Relaxed structures: K4Sb2O5

In K4Sb2O5, a fraction x of the Sb atoms was replaced by Bi. Every composition used one cell of 11 atoms with 2 of these sites, and the atoms and the lattice relaxed.

K4Sb2O5 (Amm2), unstable to distortion according to a learned potential, relaxed in PBE (VASP):
{"group": "Amm2", "cell": {"a": 6.451, "b": 3.992, "c": 18.695}, "sites": [["K", "2a", 0, 0, 0.0986], ["K", "2a", 0, 0, 0.7615], ["K", "2b", 0.5, 0, 0.2349], ["K", "2b", 0.5, 0, 0.9039], ["O", "2b", 0.5, 0, 0.0502], ["O", "4c", 0.2283, 0, 0.3476], ["O", "4c", 0.2708, 0, 0.6542], ["Sb", "2a", 0, 0, 0.4151], ["Sb", "2b", 0.5, 0, 0.5863]]}
